Crystal record: YAsGa4Al2N8 (I-4m2)

YAsGa4Al2N8 was modelled from InGa2AlN4 (P-42m; itself made from Ga3AlN4 by substitution) by replacing 50% of the In by Sc in an ordered pattern, then replacing In by Y, then replacing Sc by As.

Method
Structure relaxed by PBE in the program Quantum ESPRESSO. Relaxed separately: the machine-learned potential PET-OMat-S.

Computing times, on virtual CPUs of a shared server
Method | k-points | One run
PBE (Quantum ESPRESSO) | 7×7×7 | 2.4 min on 8 CPUs
PET-OMat-S | n/a | under 1 s on 1 CPU
One run is the wall time to compute the 16-atom cell from scratch, at fixed geometry with those k-points, plus any analysis of its bands, orbitals and charges, which differs between methods.

A machine-learned potential finds that this structure, once disturbed, distorts and gains at least 5 meV per atom. The density of states is a broadened average over interpolated bands, and can be 20% or more from the value at the Fermi level itself.

Properties
Method | Formation energy (eV/atom) | Volume per atom (Å³) | Density of states within 0.4 eV of E_F (states/eV per atom)
PBE | −0.484 | 12.78 | 0.06
PET-OMat-S | −0.558 | 12.74 | n/a

It has no band gap in PBE.

Stability
At 0 K, PET-OMat-S finds it unstable against strain.

Structure
data_YAsGa4Al2N8
_symmetry_space_group_name_H-M 'I-4m2'
_symmetry_Int_Tables_number 119
_cell_length_a 6.64
_cell_length_b 6.64
_cell_length_c 9.278
_cell_angle_alpha 90
_cell_angle_beta 90
_cell_angle_gamma 90
loop_
_atom_site_label
_atom_site_fract_x
_atom_site_fract_y
_atom_site_fract_z
N1 0 0.2267 0.1191
N2 0.229 0 0.3786
Al1 0 0 0.2464
Ga1 0.2478 0.2478 0
As1 0.5 0 0.25
Y1 0 0.5 0.25